Relaxed structures: Ti2PS2

Sheets with different numbers of (0001) layers were taken from layered Ti2PS2, stacked as in the bulk. Indices refer to the conventional cell of the ordered crystal (R-3m). Each sheet stands free in vacuum, and its atoms and in-plane lattice relaxed.

Ti2PS2 (R-3m), relaxed in rVV10 (our DFT code):
{"group": "R-3m", "cell": {"a": 3.48, "c": 25.927}, "sites": [["P", "3a", 0, 0, 0], ["S", "6c", 0, 0, 0.2218], ["Ti", "6c", 0, 0, 0.391]]}

Ti2PS2 (R-3m), relaxed in vdW-DF3-opt2 (Quantum ESPRESSO):
{"group": "R-3m", "cell": {"a": 3.43, "c": 25.643}, "sites": [["P", "3a", 0, 0, 0], ["S", "6c", 0, 0, 0.2211], ["Ti", "6c", 0, 0, 0.3909]]}

A sheet of Ti2PS2 (R-3m), 1 layer, relaxed in r2SCAN+D3(BJ) (our DFT code):
5
Lattice="3.4381 0 0 -1.7191 2.9775 0 0 0 18.7827" pbc="T T F"
S 1.719 0.992 6.528
Ti 0 1.985 7.911
P 0 0 9.391
Ti 1.719 0.992 10.872
S 0 1.985 12.255

A sheet of Ti2PS2 (R-3m), 1 layer, relaxed in rVV10 (our DFT code):
5
Lattice="3.4777 0 0 -1.7388 3.0118 0 0 0 18.7827" pbc="T T F"
S 1.739 1.004 6.496
Ti 0 2.008 7.895
P 0 0 9.391
Ti 1.739 1.004 10.888
S 0 2.008 12.287

A sheet of Ti2PS2 (R-3m), 1 layer, relaxed in vdW-DF3-opt2 (Quantum ESPRESSO):
5
Lattice="3.4288 0 0 -1.7144 2.9694 0 0 0 18.7827" pbc="T T F"
S 1.714 0.99 6.512
Ti 0 1.98 7.912
P 0 0 9.391
Ti 1.714 0.99 10.871
S 0 1.98 12.27

A sheet of Ti2PS2 (R-3m), 2 layers, relaxed in r2SCAN+D3(BJ) (our DFT code):
10
Lattice="3.437 0 0 -1.7185 2.9765 0 0 0 27.427" pbc="T T F"
S 1.718 0.992 6.56
Ti 0 1.984 7.944
P 0 0 9.423
Ti 1.718 0.992 10.901
S 0 1.984 12.281
S 0 0 15.146
Ti 1.718 0.992 16.526
P 0 1.984 18.004
Ti 0 0 19.483
S 1.718 0.992 20.867

A sheet of Ti2PS2 (R-3m), 2 layers, relaxed in rVV10 (our DFT code):
10
Lattice="3.4788 0 0 -1.7394 3.0127 0 0 0 27.427" pbc="T T F"
S 1.739 1.004 6.492
Ti 0 2.008 7.89
P 0 0 9.387
Ti 1.739 1.004 10.882
S 0 2.008 12.28
S 0 0 15.147
Ti 1.739 1.004 16.545
P 0 2.008 18.04
Ti 0 0 19.537
S 1.739 1.004 20.935

A sheet of Ti2PS2 (R-3m), 2 layers, relaxed in vdW-DF3-opt2 (Quantum ESPRESSO):
10
Lattice="3.4287 0 0 -1.7143 2.9693 0 0 0 27.427" pbc="T T F"
S 1.714 0.99 6.553
Ti 0 1.98 7.954
P 0 0 9.433
Ti 1.714 0.99 10.911
S 0 1.98 12.313
S 0 0 15.114
Ti 1.714 0.99 16.516
P 0 1.98 17.994
Ti 0 0 19.473
S 1.714 0.99 20.874

A sheet of Ti2PS2 (R-3m), 3 layers, relaxed in r2SCAN+D3(BJ) (our DFT code):
15
Lattice="3.4364 0 0 -1.7182 2.976 0 0 0 36.0712" pbc="T T F"
S 1.718 0.992 6.584
Ti 0 1.984 7.968
P 0 0 9.448
Ti 1.718 0.992 10.927
S 0 1.984 12.307
S 0 0 15.178
Ti 1.718 0.992 16.558
P 0 1.984 18.036
Ti 0 0 19.513
S 1.718 0.992 20.893
S 0 1.984 23.764
Ti 0 0 25.144
P 1.718 0.992 26.623
Ti 0 1.984 28.103
S 0 0 29.487

A sheet of Ti2PS2 (R-3m), 3 layers, relaxed in rVV10 (our DFT code):
15
Lattice="3.4793 0 0 -1.7397 3.0132 0 0 0 36.0712" pbc="T T F"
S 1.74 1.004 6.494
Ti 0 2.009 7.891
P 0 0 9.387
Ti 1.74 1.004 10.883
S 0 2.009 12.28
S 0 0 15.144
Ti 1.74 1.004 16.541
P 0 2.009 18.036
Ti 0 0 19.53
S 1.74 1.004 20.927
S 0 2.009 23.791
Ti 0 0 25.189
P 1.74 1.004 26.684
Ti 0 2.009 28.18
S 0 0 29.578

A sheet of Ti2PS2 (R-3m), 3 layers, relaxed in vdW-DF3-opt2 (Quantum ESPRESSO):
15
Lattice="3.4282 0 0 -1.7141 2.9689 0 0 0 36.0712" pbc="T T F"
S 1.714 0.99 6.591
Ti 0 1.979 7.992
P 0 0 9.471
Ti 1.714 0.99 10.95
S 0 1.979 12.352
S 0 0 15.154
Ti 1.714 0.99 16.557
P 0 1.979 18.036
Ti 0 0 19.514
S 1.714 0.99 20.917
S 0 1.979 23.719
Ti 0 0 25.121
P 1.714 0.99 26.601
Ti 0 1.979 28.08
S 0 0 29.481
